Relaxed structures: NdP

Films of NdP with (001) faces were cut to different thicknesses. Each has the bulk's composition, and bare surfaces. The in-plane lattice was held at the bulk's, and all atoms relaxed.

The (001) surface of NdP (Fm-3m), 5.8 Å film, spin-polarized, relaxed in PBEsol:
4
Lattice="4.084 0 0 0 4.084 0 0 0 15.8875" pbc="T T F"
P 0 0 6.53
Nd 2.042 2.042 6.542
Nd 0 0 9.345
P 2.042 2.042 9.358

The (001) surface of NdP (Fm-3m), 8.7 Å film, spin-polarized, relaxed in PBEsol:
6
Lattice="4.084 0 0 0 4.084 0 0 0 18.7749" pbc="T T F"
P 0 0 6.528
Nd 2.042 2.042 6.55
Nd 0 0 9.387
P 2.042 2.042 9.387
P 0 0 12.247
Nd 2.042 2.042 12.225

The (001) surface of NdP (Fm-3m), 8.7 Å film, spin-polarized, relaxed in r2SCAN:
6
Lattice="4.1705 0 0 0 4.1705 0 0 0 18.7749" pbc="T T F"
P 0 0 6.461
Nd 2.085 2.085 6.51
Nd 0 0 9.387
P 2.085 2.085 9.387
P 0 0 12.314
Nd 2.085 2.085 12.265
